Relaxed structures: Ga2PAs

In Ga2PAs, every Ga atom was replaced by Al or In. Each began in the structure of Ga2PAs, and the atoms and the lattice relaxed within its symmetry.

Al2PAs (F-43m), held on the lattice of Ga2PAs, relaxed in PBEsol (VASP):
{"group": "F-43m", "cell": {"a": 11.095}, "sites": [["Al", "4c", 0.25, 0.25, 0.25], ["Al", "4d", 0.25, 0.25, 0.75], ["Al", "24f", 0, 0, 0.2449], ["As", "16e", 0.1245, 0.1245, 0.3755], ["P", "16e", 0.1253, 0.1253, 0.8747]]}
